Relaxed structures: Au5Ag2Cu

One point defect at a time was put into Au5Ag2Cu: Au vacancy (next to 8 Au and 4 Cu); Ag-on-Au antisite (next to 8 Au and 4 Cu). The perfect cell has 32 atoms. Its lattice was held, and the atoms relaxed.

Au5Ag2Cu (C2/m), relaxed in r2SCAN:
{"group": "C2/m", "cell": {"a": 5.721, "b": 5.721, "c": 8.668, "beta": 109.27}, "sites": [["Ag", "4i", 0.2495, 0.5, 0.4988], ["Au", "2b", 0, 0.5, 0], ["Au", "8j", 0.1288, 0.25, 0.7579], ["Cu", "2a", 0, 0, 0]]}

Au5Ag2Cu (C2/m), relaxed in PBEsol:
{"group": "C2/m", "cell": {"a": 5.659, "b": 5.659, "c": 8.594, "beta": 109.22}, "sites": [["Ag", "4i", 0.2494, 0.5, 0.4988], ["Au", "2b", 0, 0.5, 0], ["Au", "8j", 0.1285, 0.25, 0.7571], ["Cu", "2a", 0, 0, 0]]}

A neutral Au vacancy (next to 8 Au and 4 Cu) in Au5Ag2Cu (C2/m), 32-atom cell, relaxed in r2SCAN:
{"group": "C2/m", "cell": {"a": 11.442, "b": 11.442, "c": 8.668, "beta": 109.27}, "sites": [["Ag", "4i", 0.1234, 0, 0.4967], ["Ag", "4i", 0.1263, 0.5, 0.5013], ["Ag", "8j", 0.1248, 0.2491, 0.4995], ["Au", "2b", 0, 0.5, 0], ["Au", "4e", 0.25, 0.25, 0], ["Au", "8j", 0.0639, 0.1213, 0.7688], ["Au", "8j", 0.0646, 0.3741, 0.7566], ["Au", "8j", 0.179, 0.1217, 0.2311], ["Au", "8j", 0.1871, 0.3746, 0.2432], ["Cu", "4g", 0, 0.2512, 0], ["Cu", "4i", 0.2486, 0.5, 0.9987]]}

A neutral Au vacancy (next to 8 Au and 4 Cu) in Au5Ag2Cu (C2/m), 32-atom cell, relaxed in PBEsol:
{"group": "C2/m", "cell": {"a": 11.318, "b": 11.318, "c": 8.594, "beta": 109.22}, "sites": [["Ag", "4i", 0.1233, 0, 0.4971], ["Ag", "4i", 0.1264, 0.5, 0.5012], ["Ag", "8j", 0.1249, 0.249, 0.4997], ["Au", "2b", 0, 0.5, 0], ["Au", "4e", 0.25, 0.25, 0], ["Au", "8j", 0.0638, 0.1216, 0.7674], ["Au", "8j", 0.0645, 0.3741, 0.756], ["Au", "8j", 0.1798, 0.122, 0.2328], ["Au", "8j", 0.1871, 0.3746, 0.2436], ["Cu", "4g", 0, 0.2508, 0], ["Cu", "4i", 0.249, 0.5, 0.9987]]}

A neutral Ag-on-Au antisite (next to 8 Au and 4 Cu) in Au5Ag2Cu (C2/m), 32-atom cell, relaxed in r2SCAN:
{"group": "C2/m", "cell": {"a": 11.442, "b": 11.442, "c": 8.668, "beta": 109.27}, "sites": [["Ag", "2a", 0, 0, 0], ["Ag", "4i", 0.1243, 0, 0.4977], ["Ag", "4i", 0.125, 0.5, 0.4993], ["Ag", "8j", 0.1251, 0.2499, 0.5006], ["Au", "2b", 0, 0.5, 0], ["Au", "4e", 0.25, 0.25, 0], ["Au", "8j", 0.0643, 0.3749, 0.7573], ["Au", "8j", 0.0646, 0.1246, 0.7595], ["Au", "8j", 0.1848, 0.1247, 0.2404], ["Au", "8j", 0.186, 0.375, 0.2429], ["Cu", "4g", 0, 0.2516, 0], ["Cu", "4i", 0.2483, 0.5, 0.9994]]}

A neutral Ag-on-Au antisite (next to 8 Au and 4 Cu) in Au5Ag2Cu (C2/m), 32-atom cell, relaxed in PBEsol:
{"group": "C2/m", "cell": {"a": 11.318, "b": 11.318, "c": 8.594, "beta": 109.22}, "sites": [["Ag", "2a", 0, 0, 0], ["Ag", "4i", 0.1244, 0, 0.498], ["Ag", "4i", 0.125, 0.5, 0.4992], ["Ag", "8j", 0.1252, 0.2499, 0.5007], ["Au", "2b", 0, 0.5, 0], ["Au", "4e", 0.25, 0.25, 0], ["Au", "8j", 0.0642, 0.3749, 0.7566], ["Au", "8j", 0.0644, 0.1246, 0.7585], ["Au", "8j", 0.185, 0.1247, 0.2415], ["Au", "8j", 0.1861, 0.375, 0.2434], ["Cu", "4g", 0, 0.2511, 0], ["Cu", "4i", 0.2487, 0.5, 0.9995]]}
